Relaxed structures: Cu2Sb

Films of Cu2Sb with (100) faces were cut to different thicknesses. Each has the bulk's composition, and bare surfaces. The in-plane lattice was held at the bulk's, and all atoms relaxed.

The (100) surface of Cu2Sb (P4/nmm), 4.0 Å film, relaxed in PBE (GPAW):
6
Lattice="4.035 0 0 0 6.1492 0 0 0 15.0168" pbc="T T F"
Sb 0 1.558 5.993
Cu 2.017 6.136 6.819
Cu 0 3.796 7.41
Cu 2.017 2.353 7.606
Cu 0 0.014 8.198
Sb 2.017 4.591 9.024

The (100) surface of Cu2Sb (P4/nmm), 6.1 Å film, relaxed in PBE (GPAW):
9
Lattice="4.035 0 0 0 6.1492 0 0 0 17.0336" pbc="T T F"
Sb 0 1.749 6.391
Cu 2.017 0.059 6.677
Cu 0 4.447 6.721
Cu 0 0.117 8.517
Cu 2.017 1.761 8.517
Sb 2.017 4.283 8.517
Cu 0 4.447 10.313
Cu 2.017 0.059 10.356
Sb 0 1.749 10.643

The (100) surface of Cu2Sb (P4/nmm), 8.1 Å film, relaxed in PBE (GPAW):
12
Lattice="4.035 0 0 0 6.1492 0 0 0 19.0504" pbc="T T F"
Sb 0 1.731 6.413
Cu 2.017 0.033 6.673
Cu 0 4.444 6.719
Sb 2.017 4.255 8.454
Cu 0 0.074 8.58
Cu 2.017 1.68 8.557
Cu 0 4.469 10.494
Cu 2.017 6.075 10.47
Sb 0 1.894 10.597
Cu 2.017 1.706 12.331
Cu 0 6.116 12.378
Sb 2.017 4.419 12.638

The (100) surface of Cu2Sb (P4/nmm), 10.1 Å film, relaxed in PBE (GPAW):
15
Lattice="4.035 0 0 0 6.1492 0 0 0 21.0672" pbc="T T F"
Sb 0 1.715 6.409
Cu 2.017 0.016 6.662
Cu 0 4.412 6.747
Cu 2.017 1.714 8.497
Sb 2.017 4.298 8.527
Cu 0 0.076 8.562
Cu 2.017 0.046 10.534
Sb 0 1.901 10.534
Cu 0 4.56 10.534
Cu 0 0.076 12.505
Sb 2.017 4.298 12.54
Cu 2.017 1.714 12.57
Cu 0 4.412 14.321
Cu 2.017 0.016 14.405
Sb 0 1.715 14.658
